Computed properties of Sc4Au3Sn (R-3m)

The starting structure is a calculated one from the Alexandria database (agm005937137).

We optimised the atoms and lattice with plane-wave r2SCAN in our DFT code, keeping the symmetry. We then ran the hybrid HSE06 (our DFT code) on the result. For comparison we relaxed it with PBEsol (our DFT code) and the machine-learned potential PET-MAD-S 1.6.

Computing times, on virtual CPUs of a shared AMD EPYC server
Method | k-points | One run
r2SCAN (our DFT code) | 9×9×9 | 81 s on 1 CPU
r2SCAN (VASP) | 9×9×9 | not given
PBEsol (our DFT code) | 9×9×9 | 54 s on 1 CPU
MS1 (VASP) | 9×9×9 | not given
HSE06 (our DFT code) | 9×9×9 | 79 s on 16 CPUs
PET-MAD-S 1.6 | n/a | under 1 s on 1 CPU
One run is the wall time to compute the 8-atom cell from scratch, at fixed geometry with those k-points, plus any analysis of its bands, orbitals and charges, which differs between methods.

HSE06 tends to make a metal's bands too wide and its moments too large, so a GGA is often nearer to measurement. The density of states is a broadened average over interpolated bands, and can be 20% or more from the value at the Fermi level itself.

data_Sc4Au3Sn
_symmetry_space_group_name_H-M 'R-3m'
_symmetry_Int_Tables_number 166
_cell_length_a 4.809
_cell_length_b 4.809
_cell_length_c 24.434
_cell_angle_alpha 90
_cell_angle_beta 90
_cell_angle_gamma 120
loop_
_atom_site_label
_atom_site_fract_x
_atom_site_fract_y
_atom_site_fract_z
Sc1 0 0 0.1207
Sc2 0 0 0.3731
Sn1 0 0 0.5
Au1 0 0 0
Au2 0 0 0.2593

Property | r2SCAN | HSE06 | PBEsol | PET-MAD-S 1.6
Formation energy (eV/atom) | −0.807 | n/a | −0.779 | −0.789
Volume per atom (Å³) | 20.39 | n/a | 19.63 | 20.24
Bulk modulus (GPa) | n/a | n/a | 103 | 89
Density of states at E_F (states/eV per atom) | 0.54 | 0.38 | 0.87 | n/a
Shear modulus (GPa) | n/a | n/a | 23 | 27
Debye temperature from elasticity (K) | n/a | n/a | 194 | 213
Highest phonon at Γ (cm⁻¹) | n/a | n/a | 214 | 215

It has no band gap in r2SCAN, and the states at the Fermi level are mainly Sc d. It has none in HSE06 either.

At 0 K, PBEsol finds no imaginary vibration at the zone centre, though PET-MAD-S 1.6 finds it unstable, with imaginary vibration in a supercell of 64 atoms (down to 34i cm⁻¹).